Relaxed structures: TaPd3

The amount of Sc in TaPd3 was varied, by putting it in place of one Ta atom in cells of 36 and 20 atoms. In each cell the atoms and the lattice relaxed.

TaPd3 (I4/mmm), relaxed in HSE12s (our DFT code):
{"group": "I4/mmm", "cell": {"a": 3.879, "c": 7.989}, "sites": [["Pd", "2b", 0, 0, 0.5], ["Pd", "4d", 0, 0.5, 0.25], ["Ta", "2a", 0, 0, 0]]}

TaPd3 (I4/mmm), relaxed in rev-vdW-DF2 (CP2K):
{"group": "I4/mmm", "cell": {"a": 3.913, "c": 8.021}, "sites": [["Pd", "2b", 0, 0, 0.5], ["Pd", "4d", 0, 0.5, 0.25], ["Ta", "2a", 0, 0, 0]]}

Sc substituting for Ta in TaPd3 (I4/mmm), 11.1% Sc, relaxed in r2SCAN (our DFT code):
{"group": "I4/mmm", "cell": {"a": 11.716, "c": 7.996}, "sites": [["Pd", "2b", 0, 0, 0.5], ["Pd", "4d", 0, 0.5, 0.25], ["Pd", "8h", 0.1686, 0.1686, 0], ["Pd", "8j", 0, 0.3356, 0.5], ["Pd", "16k", 0.1666, 0.3334, 0.25], ["Pd", "16n", 0, 0.1683, 0.2545], ["Sc", "2a", 0, 0, 0], ["Ta", "8h", 0.1672, 0.1672, 0.5], ["Ta", "8i", 0, 0.3319, 0]]}

Sc substituting for Ta in TaPd3 (I4/mmm), 11.1% Sc, relaxed in PBEsol (our DFT code):
{"group": "I4/mmm", "cell": {"a": 11.653, "c": 7.945}, "sites": [["Pd", "2b", 0, 0, 0.5], ["Pd", "4d", 0, 0.5, 0.25], ["Pd", "8h", 0.1685, 0.1685, 0], ["Pd", "8j", 0, 0.3354, 0.5], ["Pd", "16k", 0.1666, 0.3334, 0.25], ["Pd", "16n", 0, 0.1681, 0.2541], ["Sc", "2a", 0, 0, 0], ["Ta", "8h", 0.1671, 0.1671, 0.5], ["Ta", "8i", 0, 0.3319, 0]]}

Sc substituting for Ta in TaPd3 (I4/mmm), 11.1% Sc, relaxed in HSE06 (our DFT code):
{"group": "I4/mmm", "cell": {"a": 11.692, "c": 7.993}, "sites": [["Pd", "2b", 0, 0, 0.5], ["Pd", "4d", 0, 0.5, 0.25], ["Pd", "8h", 0.1689, 0.1689, 0], ["Pd", "8j", 0, 0.3358, 0.5], ["Pd", "16k", 0.1666, 0.3334, 0.25], ["Pd", "16n", 0, 0.1684, 0.2547], ["Sc", "2a", 0, 0, 0], ["Ta", "8h", 0.1672, 0.1672, 0.5], ["Ta", "8i", 0, 0.332, 0]]}

Sc substituting for Ta in TaPd3 (I4/mmm), 11.1% Sc, relaxed in HSE12s (our DFT code):
{"group": "I4/mmm", "cell": {"a": 11.675, "c": 7.98}, "sites": [["Pd", "2b", 0, 0, 0.5], ["Pd", "4d", 0, 0.5, 0.25], ["Pd", "8h", 0.1689, 0.1689, 0], ["Pd", "8j", 0, 0.3359, 0.5], ["Pd", "16k", 0.1666, 0.3334, 0.25], ["Pd", "16n", 0, 0.1684, 0.2548], ["Sc", "2a", 0, 0, 0], ["Ta", "8h", 0.1673, 0.1673, 0.5], ["Ta", "8i", 0, 0.3321, 0]]}

Sc substituting for Ta in TaPd3 (I4/mmm), 20% Sc, relaxed in r2SCAN (our DFT code):
{"group": "I4/m", "cell": {"a": 8.743, "c": 8.003}, "sites": [["Pd", "2b", 0, 0, 0.5], ["Pd", "4d", 0, 0.5, 0.25], ["Pd", "8h", 0.0984, 0.3033, 0], ["Pd", "16i", 0.101, 0.7984, 0.2541], ["Sc", "2a", 0, 0, 0], ["Ta", "8h", 0.1001, 0.3005, 0.5]]}

Sc substituting for Ta in TaPd3 (I4/mmm), 20% Sc, relaxed in PBEsol (our DFT code):
{"group": "I4/m", "cell": {"a": 8.694, "c": 7.949}, "sites": [["Pd", "2b", 0, 0, 0.5], ["Pd", "4d", 0, 0.5, 0.25], ["Pd", "8h", 0.0987, 0.3032, 0], ["Pd", "16i", 0.1009, 0.7985, 0.2537], ["Sc", "2a", 0, 0, 0], ["Ta", "8h", 0.1003, 0.3005, 0.5]]}

Sc substituting for Ta in TaPd3 (I4/mmm), 20% Sc, relaxed in HSE06 (our DFT code):
{"group": "I4/m", "cell": {"a": 8.724, "c": 8.006}, "sites": [["Pd", "2b", 0, 0, 0.5], ["Pd", "4d", 0, 0.5, 0.25], ["Pd", "8h", 0.0983, 0.3036, 0], ["Pd", "16i", 0.101, 0.7983, 0.2543], ["Sc", "2a", 0, 0, 0], ["Ta", "8h", 0.0999, 0.3005, 0.5]]}

Sc substituting for Ta in TaPd3 (I4/mmm), 20% Sc, relaxed in HSE12s (our DFT code):
{"group": "I4/m", "cell": {"a": 8.712, "c": 7.995}, "sites": [["Pd", "2b", 0, 0, 0.5], ["Pd", "4d", 0, 0.5, 0.25], ["Pd", "8h", 0.0982, 0.3036, 0], ["Pd", "16i", 0.1011, 0.7982, 0.2544], ["Sc", "2a", 0, 0, 0], ["Ta", "8h", 0.0999, 0.3004, 0.5]]}

Sc substituting for Ta in TaPd3 (I4/mmm), 20% Sc, relaxed in rev-vdW-DF2 (CP2K):
{"group": "I4/m", "cell": {"a": 8.786, "c": 8.009}, "sites": [["Pd", "2b", 0, 0, 0.5], ["Pd", "4d", 0, 0.5, 0.25], ["Pd", "8h", 0.0987, 0.303, 0], ["Pd", "16i", 0.1009, 0.7985, 0.2536], ["Sc", "2a", 0, 0, 0], ["Ta", "8h", 0.1001, 0.3004, 0.5]]}
